Relaxed structures: Al5P2As3

One point defect at a time was put into Al5P2As3: Al vacancy (site 2 of 5); P vacancy (site 1 of 2); As vacancy (site 1 of 3). The perfect cell has 30 atoms. Its lattice was held, and the atoms relaxed.

A neutral Al vacancy (site 2 of 5) in Al5P2As3 (Cm), 30-atom cell, spin-polarized, relaxed in PBEsol (VASP):
29
Lattice="-6.5603 -5.9391 0.0022 -6.5603 5.9391 0.0022 4.7739 0 -8.4304" pbc="T T T"
Al -1.85 -1.915 -8.423
Al -1.85 1.915 -8.423
Al -8.371 0 -8.344
As 0.584 -1.995 -8.013
As -5.913 0 -8.034
As 0.584 1.995 -8.013
Al -5.313 -1.96 -6.673
Al 1.247 0 -6.746
Al -5.313 1.96 -6.673
P -2.961 -1.969 -6.301
P -9.537 0 -6.271
P -2.961 1.969 -6.301
Al -2.385 -3.963 -5.053
Al -2.385 3.963 -5.053
Al -2.469 0 -5.03
As -0.014 0 -4.632
As -6.525 -1.842 -4.522
As -6.525 1.842 -4.522
Al -5.92 -3.917 -3.339
Al -5.92 3.917 -3.339
P -3.572 -3.958 -2.982
P -3.684 0 -2.995
P -3.572 3.958 -2.982
Al -3.056 -1.952 -1.785
Al -9.498 0 -1.786
Al -3.056 1.952 -1.785
As -7.049 0 -1.506
As -7.192 -3.966 -1.238
As -7.192 3.966 -1.238

A neutral P vacancy (site 1 of 2) in Al5P2As3 (Cm), 30-atom cell, spin-polarized, relaxed in PBEsol (VASP):
29
Lattice="-6.5603 -5.9391 0.0022 -6.5603 5.9391 0.0022 4.7739 0 -8.4304" pbc="T T T"
Al 4.719 0 -8.395
Al -1.869 -1.985 -8.348
Al -1.869 1.985 -8.348
As 0.579 -1.989 -8.073
As 0.579 1.989 -8.073
As -5.929 0 -8.041
Al 1.195 0 -6.765
Al -5.312 -1.991 -6.73
Al -5.312 1.991 -6.73
P 3.557 0 -6.305
P -2.982 -2.002 -6.224
P -2.982 2.002 -6.224
Al -2.373 -4.015 -5.03
Al -2.489 0 -5.01
Al -2.373 4.015 -5.03
As -6.468 -1.882 -4.566
As -0.066 0 -4.606
As -6.468 1.882 -4.566
Al -5.939 -3.943 -3.348
Al -5.939 3.943 -3.348
Al -5.393 0 -3.207
P -3.589 -4.008 -2.992
P -3.589 4.008 -2.992
Al -3.164 -1.928 -1.913
Al -3.164 1.928 -1.913
Al -9.492 0 -1.765
As -7.29 -3.975 -1.277
As -7.056 0 -1.288
As -7.29 3.975 -1.277

A neutral As vacancy (site 1 of 3) in Al5P2As3 (Cm), 30-atom cell, spin-polarized, relaxed in PBEsol (VASP):
29
Lattice="-6.5603 -5.9391 0.0022 -6.5603 5.9391 0.0022 4.7739 0 -8.4304" pbc="T T T"
Al -1.752 -1.98 -8.414
Al -1.831 2.327 -8.367
Al -1.831 5.592 -8.367
As 0.75 -1.98 -8.199
As -5.964 -0.017 -8.012
As 0.596 1.996 -8.014
Al 1.23 -0.044 -6.767
Al -5.33 2.024 -6.765
Al -5.278 -1.98 -6.711
P -2.92 -1.98 -6.311
P -3.003 2.026 -6.302
P -3.003 5.893 -6.302
Al -2.414 -3.994 -5.104
Al -2.414 0.034 -5.104
Al -2.541 3.959 -4.976
As -6.616 -1.98 -4.597
As 0 -0.001 -4.624
As -6.561 1.98 -4.621
Al -5.91 -3.954 -3.319
Al -5.91 -0.005 -3.319
Al -6.226 3.959 -3.189
P -3.536 -3.967 -3.004
P -3.536 0.007 -3.004
P -3.757 3.959 -2.89
Al -2.671 -1.98 -1.943
Al -9.561 -0.004 -1.751
Al -3 1.984 -1.753
As -7.151 -4.108 -1.194
As -7.151 0.149 -1.194
